Relaxed structures: In2AlPAs2

Shear strain was applied to In2AlPAs2 between [010] and [001]. The strain is the decrease of the right angle between them, in hundredths of a radian. Indices refer to the conventional cell of the ordered crystal (Imm2). Only the atoms relaxed in the strained cells.

In2AlPAs2 (Imm2), relaxed in rev-vdW-DF2 (CP2K):
{"group": "Imm2", "cell": {"a": 4.188, "b": 12.638, "c": 5.947}, "sites": [["Al", "2b", 0, 0.5, 0.7397], ["As", "4d", 0, 0.342, 0.9843], ["In", "4d", 0, 0.1599, 0.7564], ["P", "2a", 0, 0, 0.0289]]}

In2AlPAs2 (Imm2), +1.5% shear strain between [010] and [001], relaxed in r2SCAN (VASP):
{"group": "Cm", "cell": {"a": 13.752, "b": 4.15, "c": 5.888, "beta": 114.49}, "sites": [["Al", "2a", 0.4997, 0, 0.7593], ["As", "2a", 0.1589, 0.5, 0.6735], ["As", "2a", 0.3423, 0, 0.3574], ["In", "2a", 0.1598, 0, 0.4035], ["In", "2a", 0.3389, 0.5, 0.0832], ["P", "2a", 0.0005, 0, 0.9731]]}

In2AlPAs2 (Imm2), +1.5% shear strain between [010] and [001], relaxed in PBEsol (GPAW):
{"group": "Cm", "cell": {"a": 13.7, "b": 4.142, "c": 5.861, "beta": 114.47}, "sites": [["Al", "2a", 0.0004, 0.5, 0.2398], ["As", "2a", 0.1583, 0.5, 0.6442], ["As", "2a", 0.3405, 0, 0.3269], ["In", "2a", 0.1611, 0, 0.9169], ["In", "2a", 0.3402, 0.5, 0.5967], ["P", "2a", 0.4994, 0.5, 0.0255]]}

In2AlPAs2 (Imm2), +1.5% shear strain between [010] and [001], relaxed in rev-vdW-DF2 (CP2K):
{"group": "Cm", "cell": {"a": 13.886, "b": 4.188, "c": 5.947, "beta": 114.49}, "sites": [["Al", "2a", 0.4996, 0, 0.76], ["As", "2a", 0.1586, 0.5, 0.674], ["As", "2a", 0.3425, 0, 0.3584], ["In", "2a", 0.1593, 0, 0.4026], ["In", "2a", 0.3395, 0.5, "1/12"], ["P", "2a", 0.0005, 0, 0.9716]]}

In2AlPAs2 (Imm2), +3% shear strain between [010] and [001], relaxed in r2SCAN (VASP):
{"group": "Cm", "cell": {"a": 13.672, "b": 4.15, "c": 5.888, "beta": 113.78}, "sites": [["Al", "2a", 0.0007, 0.5, 0.2409], ["As", "2a", 0.1571, 0.5, 0.6418], ["As", "2a", 0.3405, 0, 0.3262], ["In", "2a", 0.1618, 0, 0.9171], ["In", "2a", 0.3408, 0.5, 0.5975], ["P", "2a", 0.499, 0.5, 0.0265]]}

In2AlPAs2 (Imm2), +3% shear strain between [010] and [001], relaxed in PBEsol (GPAW):
{"group": "Cm", "cell": {"a": 13.621, "b": 4.142, "c": 5.862, "beta": 113.76}, "sites": [["Al", "2a", 0.0008, 0.5, 0.2401], ["As", "2a", 0.1577, 0.5, 0.6434], ["As", "2a", 0.3399, 0, 0.3266], ["In", "2a", 0.1618, 0, 0.9172], ["In", "2a", 0.3409, 0.5, 0.5976], ["P", "2a", 0.4989, 0.5, 0.025]]}

In2AlPAs2 (Imm2), +3% shear strain between [010] and [001], relaxed in rev-vdW-DF2 (CP2K):
{"group": "Cm", "cell": {"a": 13.806, "b": 4.188, "c": 5.947, "beta": 113.79}, "sites": [["Al", "2a", 0.4993, 0, 0.7597], ["As", "2a", 0.1592, 0.5, 0.6743], ["As", "2a", 0.3431, 0, 0.3592], ["In", "2a", 0.1586, 0, 0.4017], ["In", "2a", 0.3388, 0.5, 0.0831], ["P", "2a", 0.001, 0, 0.972]]}

In2AlPAs2 (Imm2), +4.5% shear strain between [010] and [001], relaxed in r2SCAN (VASP):
{"group": "Cm", "cell": {"a": 13.593, "b": 4.15, "c": 5.889, "beta": 113.07}, "sites": [["Al", "2a", 0.001, 0.5, 0.2412], ["As", "2a", 0.1565, 0.5, 0.6411], ["As", "2a", 0.34, 0, 0.326], ["In", "2a", 0.1625, 0, 0.9173], ["In", "2a", 0.3415, 0.5, 0.5984], ["P", "2a", 0.4986, 0.5, 0.0261]]}

In2AlPAs2 (Imm2), +4.5% shear strain between [010] and [001], relaxed in PBEsol (GPAW):
{"group": "Cm", "cell": {"a": 13.542, "b": 4.142, "c": 5.863, "beta": 113.05}, "sites": [["Al", "2a", 0.0012, 0.5, 0.2404], ["As", "2a", 0.157, 0.5, 0.6427], ["As", "2a", 0.3394, 0, 0.3264], ["In", "2a", 0.1625, 0, 0.9175], ["In", "2a", 0.3416, 0.5, 0.5984], ["P", "2a", 0.4983, 0.5, 0.0246]]}

In2AlPAs2 (Imm2), +4.5% shear strain between [010] and [001], relaxed in rev-vdW-DF2 (CP2K):
{"group": "Cm", "cell": {"a": 13.726, "b": 4.188, "c": 5.948, "beta": 113.07}, "sites": [["Al", "2a", 0.001, 0.5, 0.2405], ["As", "2a", 0.1563, 0.5, 0.6401], ["As", "2a", 0.3402, 0, 0.3256], ["In", "2a", 0.1618, 0, 0.917], ["In", "2a", 0.3421, 0.5, 0.5992], ["P", "2a", 0.4985, 0.5, 0.0276]]}
